Crystal record: GaAlTeS (P3m1)

The starting structure is a calculated one from the Alexandria database (agm005211716).

Structure relaxed by r2SCAN+D3(BJ) in the program VASP. Also run on that structure: the hybrid HSE06+D3(BJ) (VASP).

Computing times, on virtual CPUs of a shared Intel Xeon server
Method | k-points | One run
r2SCAN+D3(BJ) (VASP) | 9×9×4 | 58 s on 1 CPU
r2SCAN+rVV10 (VASP) | 9×9×4 | 2.6 min on 1 CPU
HSE06+D3(BJ) (VASP) | 5×5×2 | 3.5 min on 1 CPU
DD-r2SCANH (VASP) | 5×5×2 | 2.6 min on 1 CPU
One run is the wall time to compute the 4-atom cell from scratch, at fixed geometry with those k-points, plus any analysis of its bands, orbitals and charges, which differs between methods. One run of DD-r2SCANH (VASP) leaves out the run for its permittivity.

Spin-orbit coupling is left out of the gap, though the crystal holds Te. The formation energy's elemental references include the S8 molecule. A mobility here is the drift mobility that phonons alone allow, with no impurities, defects or alloy disorder; a Hall mobility can be 0.6 to 2 times that. It is from the Boltzmann equation at the r2SCAN+D3(BJ) geometry, with bands fitted to a separate HSE06 run and spin–orbit coupling added. The phonons and couplings are PBEsol's, as the program for them takes no meta-GGA. The phonons are adjusted to match the speeds of sound and zone-centre vibrations of r2SCAN+D3(BJ) (VASP), and PBEsol's permittivity is lowered by a rule tuned to measured ones. In tests with r2SCAN the mobility was 0.7 to 1.2 times the highest measured one for the purest crystals (Si, Ge, GaAs and InP). Across 33 crystals this ratio was typically 1.3, as it was with PBEsol, and between 0.8 and 5 in four cases out of five. A change of under about 10% can be numerical. For electrons, two kinds of valley lie so close in energy that HSE06's usual error could change the mobility greatly.

The crystal is trigonal (P3m1). Its primitive cell in POSCAR format:
GaAlTeS
1.0
1.9178 -3.3217 0
1.9178 3.3217 0
0 0 8.1412
Al S Ga Te
1 1 1 1
Direct
0 0 0.2887
0.6667 0.3333 0.3971
0 0 0.9869
0.3333 0.6667 0.8187

At 0 K, r2SCAN+D3(BJ) finds no imaginary vibration at the zone centre, though the machine-learned potential PET-OMAD-S+D3(BJ) finds almost no stiffness against one strain.

Property | Method and value
Band gap (eV) | r2SCAN+D3(BJ) gives 1.28, HSE06+D3(BJ) gives 1.63
Formation energy (eV/atom) | r2SCAN+D3(BJ) gives −0.657
Volume per atom (Å³) | r2SCAN+D3(BJ) gives 25.93
Electron mobility at 300 K (mean over directions), in cm²/(V s) | r2SCAN+D3(BJ) gives 45.1

In r2SCAN+D3(BJ) the valence edge is mainly Te p. All-electron LDA in the program Elk disagrees on the band gap, giving 0.75 eV. Local-orbital LDA in the program SIESTA disagrees on the band gap, giving 0.81 eV.